Relaxed structures: In5GaAs2Sb4

One point defect at a time was put into In5GaAs2Sb4: In vacancy (site 2 of 5); As-on-Sb antisite (site 1 of 4); Sb interstitial. The perfect cell has 24 atoms. Its lattice was held, and the atoms relaxed.

In5GaAs2Sb4 (Pm), relaxed in PBEsol:
{"group": "Pm", "cell": {"a": 7.063, "b": 4.071, "c": 10.434, "beta": 91.62}, "sites": [["As", "1a", 0.6726, 0, 0.8309], ["As", "1b", 0.1669, 0.5, 0.8548], ["Ga", "1b", 0.5204, 0.5, 0.9572], ["In", "1a", 0.3148, 0, 0.7046], ["In", "1a", 0.6489, 0, 0.3564], ["In", "1a", 0.9857, 0, 0.9996], ["In", "1b", 0.1815, 0.5, 0.3049], ["In", "1b", 0.8485, 0.5, 0.6748], ["Sb", "1a", 0.0205, 0, 0.489], ["Sb", "1a", 0.3687, 0, 0.136], ["Sb", "1b", 0.4741, 0.5, 0.5214], ["Sb", "1b", 0.7975, 0.5, 0.1704]]}

A neutral In vacancy (site 2 of 5) in In5GaAs2Sb4 (Pm), 24-atom cell, relaxed in PBEsol:
23
Lattice="7.0627 -4.0709 0.1003 -7.0627 -4.0709 -0.1003 -0.1468 4.0709 -10.4327" pbc="T T T"
Ga -3.601 -1.991 -9.912
Ga 3.462 -2.08 -9.812
As 1 -2.114 -8.89
As 1 2.114 -8.89
As -2.378 0 -8.696
As 4.695 0 -8.693
In 2.096 0 -7.463
In -4.858 0 -7.241
In -1.161 -2.05 -7.015
In -1.161 2.05 -7.015
Sb -3.787 -2.182 -5.533
Sb 3.275 -1.889 -5.433
Sb 0.091 0 -5.051
Sb -0.614 -4.071 -4.353
In -2.595 0 -3.839
In -5.643 -2.038 -3.263
In 1.42 -2.033 -3.162
Sb -1.568 -5.844 -2.114
Sb -1.568 -2.298 -2.114
Sb -4.055 -4.071 -1.631
Sb 2.693 -4.071 -1.285
In -0.046 0 -0.227
In -0.076 -4.071 -0.018

A neutral As-on-Sb antisite (site 1 of 4) in In5GaAs2Sb4 (Pm), 24-atom cell, relaxed in PBEsol:
24
Lattice="7.0627 -4.0709 0.1003 -7.0627 -4.0709 -0.1003 -0.1468 4.0709 -10.4327" pbc="T T T"
In -0.232 0 -10.358
Ga -3.617 -1.913 -10.181
Ga -3.617 1.913 -10.181
As 1.068 -2.048 -8.865
As 1.068 2.048 -8.865
As -2.504 0 -8.718
As 4.613 0 -8.737
In 2.209 0 -7.35
In -4.953 0 -7.324
In -1.223 -2.13 -7.117
In 5.84 -1.941 -7.017
Sb -3.765 -2.067 -5.436
Sb 3.298 -2.004 -5.336
Sb 0.069 0 -5.195
Sb 0.042 -4.071 -5.037
In -2.488 0 -3.739
In -2.589 -4.071 -3.558
In -5.789 -2.132 -3.21
In 1.274 -1.939 -3.11
Sb -1.395 -6.13 -1.764
Sb -1.395 -2.012 -1.764
As -4.559 -4.071 -1.532
Sb 2.559 -4.071 -1.413
In -7.013 -4.071 -0.12

A neutral Sb interstitial in In5GaAs2Sb4 (Pm), 24-atom cell, relaxed in PBEsol:
25
Lattice="7.0627 -4.0709 0.1003 -7.0627 -4.0709 -0.1003 -0.1468 4.0709 -10.4327" pbc="T T T"
In -0.107 -4.024 -10.092
In -0.107 -0.047 -10.092
Ga -3.608 -2.035 -10.023
Sb 3.441 -2.035 -9.88
As 1.143 2.035 -8.663
As -2.469 -0.093 -8.624
As 1.043 -2.035 -8.496
As 4.594 0.093 -8.524
In -4.811 -0.068 -7.124
In -1.242 2.035 -7.145
In 2.252 0.068 -7.024
In -1.282 -2.035 -6.898
Sb 3.432 -2.035 -5.293
Sb -0.066 -4.136 -5.229
Sb -3.654 -2.035 -5.188
Sb -0.066 0.065 -5.229
In 1.097 -2.035 -3.584
In -2.341 -4.308 -3.491
In 4.722 -3.834 -3.391
In 0.88 -6.106 -3.305
Ga -3.625 -2.035 -2.38
Sb -4.719 -4.396 -1.55
Sb -1.028 -2.035 -1.569
Sb 2.344 -3.746 -1.45
Sb -1.293 -6.106 -1.417
